Sr4ZnCd (P4/nmm)

Sr4ZnCd was built from Ba2Zn (I4/mmm) by making a 2 + 2 superlattice of Zn and Cd (001) planes, then replacing Ba by Sr.

Method
Structure relaxed by PBEsol in the program VASP. Relaxed separately: the machine-learned potential PET-MAD-S 1.6.

Computing times, on virtual CPUs of a shared AMD EPYC server
Method | k-points | One run
PBEsol (VASP) | 8×8×1 | 3 min on 6 CPUs
r2SCAN (VASP) | 8×8×1 | 13 min on 4 CPUs
PET-MAD-S 1.6 | n/a | under 1 s on 1 CPU
One run is the wall time to compute the 12-atom cell from scratch, at fixed geometry with those k-points, plus any analysis of its bands, orbitals and charges, which differs between methods.

The density of states is a broadened average over interpolated bands, and can be 20% or more from the value at the Fermi level itself.

Structure
The crystal is tetragonal (P4/nmm). Its primitive cell in fractional coordinates:
a, b, c = 3.935, 3.935, 28.478 Å; α, β, γ = 90°, 90°, 90°
Cd 0 0 0.9979
Cd 0.5 0.5 0.2521
Zn 0 0 0.5019
Zn 0.5 0.5 0.7481
Sr 0 0 0.1825
Sr 0 0 0.6827
Sr 0.5 0.5 0.4371
Sr 0.5 0.5 0.928
Sr 0.5 0.5 0.0675
Sr 0.5 0.5 0.5673
Sr 0 0 0.322
Sr 0 0 0.8129

Properties
Method | Formation energy (eV/atom) | Volume per atom (Å³) | Bulk modulus (GPa) | Density of states within 0.4 eV of E_F (states/eV per atom)
PBEsol | −0.163 | 36.74 | n/a | 0.87
PET-MAD-S 1.6 | −0.171 | 39.07 | 17 | n/a

It has no band gap in PBEsol.

Stability
At 0 K, PET-MAD-S 1.6 finds no imaginary vibration in a supercell of 48 atoms.